Relaxed structures: Sr2Ta5O9

One point defect at a time was put into Sr2Ta5O9: O vacancy (site 1 of 4); Ta vacancy (6-fold site); Ar interstitial. The perfect cell has 32 atoms. Its lattice was held, and the atoms relaxed.

Sr2Ta5O9 (P4/mmm), relaxed in r2SCAN (VASP):
{"group": "P4/mmm", "cell": {"a": 4.147, "c": 12.029}, "sites": [["O", "1b", 0, 0, 0.5], ["O", "2f", 0, 0.5, 0], ["O", "2h", 0.5, 0.5, 0.1617], ["O", "4i", 0, 0.5, 0.3208], ["Sr", "2g", 0, 0, 0.1712], ["Ta", "1c", 0.5, 0.5, 0], ["Ta", "2e", 0, 0.5, 0.5], ["Ta", "2h", 0.5, 0.5, 0.3368]]}

Sr2Ta5O9 (P4/mmm), relaxed in PBEsol (VASP):
{"group": "P4/mmm", "cell": {"a": 4.129, "c": 11.986}, "sites": [["O", "1d", 0.5, 0.5, 0.5], ["O", "2f", 0, 0.5, 0], ["O", "2g", 0, 0, 0.1625], ["O", "4i", 0, 0.5, 0.3212], ["Sr", "2h", 0.5, 0.5, 0.1712], ["Ta", "1a", 0, 0, 0], ["Ta", "2e", 0, 0.5, 0.5], ["Ta", "2g", 0, 0, 0.3361]]}

A neutral O vacancy (site 1 of 4) in Sr2Ta5O9 (P4/mmm), 32-atom cell, relaxed in r2SCAN (VASP):
{"group": "I4/mmm", "cell": {"a": 5.865, "c": 24.059}, "sites": [["O", "2b", 0, 0, 0.5], ["O", "8f", 0.25, 0.25, 0.25], ["O", "8g", 0, 0.5, 0.1692], ["O", "16m", 0.2482, 0.2482, 0.4103], ["Sr", "4e", 0, 0, 0.1628], ["Sr", "4e", 0, 0, 0.3366], ["Ta", "4d", 0, 0.5, 0.25], ["Ta", "8g", 0, 0.5, 0.0811], ["Ta", "8h", 0.2495, 0.2495, 0]]}

A neutral O vacancy (site 1 of 4) in Sr2Ta5O9 (P4/mmm), 32-atom cell, relaxed in PBEsol (VASP):
{"group": "I4/mmm", "cell": {"a": 5.84, "c": 23.972}, "sites": [["O", "2b", 0, 0, 0.5], ["O", "8f", 0.25, 0.25, 0.25], ["O", "8g", 0, 0.5, 0.1689], ["O", "16m", 0.2456, 0.2456, 0.4101], ["Sr", "4e", 0, 0, 0.1624], ["Sr", "4e", 0, 0, 0.337], ["Ta", "4d", 0, 0.5, 0.25], ["Ta", "8g", 0, 0.5, 0.0821], ["Ta", "8h", 0.246, 0.246, 0]]}

A neutral Ta vacancy (6-fold site) in Sr2Ta5O9 (P4/mmm), 32-atom cell, relaxed in r2SCAN (VASP):
{"group": "C2/m", "cell": {"a": 8.295, "b": 8.295, "c": 12.724, "beta": 109.02}, "sites": [["O", "4g", 0, 0.2656, 0], ["O", "4h", 0, 0.2502, 0.5], ["O", "4i", 0.062, 0, 0.1695], ["O", "4i", 0.0869, 0, 0.6729], ["O", "4i", 0.0884, 0.5, 0.6782], ["O", "4i", 0.1023, 0.5, 0.1681], ["O", "4i", 0.2277, 0.5, 0.9883], ["O", "8j", 0.1618, 0.2504, 0.3241], ["Sr", "8j", 0.1651, 0.2324, 0.8674], ["Ta", "2b", 0, 0.5, 0], ["Ta", "2c", 0, 0, 0.5], ["Ta", "2d", 0, 0.5, 0.5], ["Ta", "4f", 0.25, 0.25, 0.5], ["Ta", "4i", 0.1627, 0, 0.3203], ["Ta", "4i", 0.166, 0.5, 0.3291]]}

A neutral Ta vacancy (6-fold site) in Sr2Ta5O9 (P4/mmm), 32-atom cell, relaxed in PBEsol (VASP):
{"group": "C2/m", "cell": {"a": 8.258, "b": 8.258, "c": 12.677, "beta": 109.01}, "sites": [["O", "4g", 0, 0.2643, 0], ["O", "4h", 0, 0.2502, 0.5], ["O", "4i", 0.059, 0, 0.169], ["O", "4i", 0.0864, 0, 0.6724], ["O", "4i", 0.0879, 0.5, 0.6779], ["O", "4i", 0.1064, 0.5, 0.1678], ["O", "4i", 0.2274, 0.5, 0.9857], ["O", "8j", 0.1618, 0.2505, 0.3243], ["Sr", "8j", 0.1627, 0.2294, 0.8681], ["Ta", "2b", 0, 0.5, 0], ["Ta", "2c", 0, 0, 0.5], ["Ta", "2d", 0, 0.5, 0.5], ["Ta", "4f", 0.25, 0.25, 0.5], ["Ta", "4i", 0.1629, 0, 0.321], ["Ta", "4i", 0.1661, 0.5, 0.3291]]}

A neutral Ar interstitial in Sr2Ta5O9 (P4/mmm), 32-atom cell, relaxed in r2SCAN (VASP):
33
Lattice="-4.1474 4.1474 0 -4.1474 -4.1474 0 4.1474 0 12.0294" pbc="T T T"
O -6.221 0.063 0.002
O -2.074 0.063 0.002
Ar -4.147 -2.011 1.589
O -1.733 -2.011 1.956
O -2.415 2.137 1.956
Sr 0 -0.383 2.169
Sr -4.147 0.509 2.169
O -6.221 0.063 3.927
O -2.074 0.063 3.927
O -4.147 -2.011 4.026
O -4.147 2.137 4.018
Ta -2.093 -2.011 4.125
Ta -2.054 2.137 4.125
Ta -2.074 -4.085 6.072
Ta -4.147 -2.011 6.087
Ta 0 -2.011 6.099
O -4.147 0.066 6.076
Ta -2.074 0.063 6.072
O 0 0.06 6.076
Ta -2.084 -2.011 8.017
Ta -2.063 2.137 8.017
O 0 -2.011 8.237
O -2.074 0.063 8.214
O 2.074 0.063 8.214
O 0 2.137 8.165
Sr -4.147 0.022 9.967
Sr 0 0.104 9.967
O -2.34 -2.011 10.073
O -1.808 2.137 10.073
O 0 -2.011 11.259
Ta -2.096 -2.011 11.946
Ta 2.096 -2.011 11.946
O 0 2.137 12

A neutral Ar interstitial in Sr2Ta5O9 (P4/mmm), 32-atom cell, relaxed in PBEsol (VASP):
33
Lattice="-4.1292 4.1292 0 -4.1292 -4.1292 0 4.1292 0 11.9861" pbc="T T T"
O -6.194 0.063 0.002
O -2.065 0.063 0.002
Ar -4.129 -2.002 1.58
O -1.729 -2.002 1.961
O -2.4 2.127 1.961
Sr 0 -0.382 2.164
Sr -4.129 0.507 2.164
O -6.194 0.063 3.916
O -2.065 0.063 3.916
O -4.129 -2.002 4.009
O -4.129 2.127 4.001
Ta -2.084 -2.002 4.095
Ta -2.045 2.127 4.095
Ta -2.065 -4.067 6.049
Ta -2.065 0.063 6.049
Ta -4.129 -2.002 6.065
Ta 0 -2.002 6.072
O -4.129 0.065 6.052
O 0 0.06 6.052
Ta -2.075 -2.002 7.996
Ta -2.055 2.127 7.996
O 0 2.127 8.134
O 0 -2.002 8.2
O -2.065 0.063 8.18
O 2.065 0.063 8.18
Sr -4.129 0.021 9.934
Sr 0 0.104 9.934
O -2.331 -2.002 10.031
O -1.798 2.127 10.031
O 0 -2.002 11.214
Ta -2.084 -2.002 11.909
Ta 2.084 -2.002 11.909
O 0 2.127 11.97
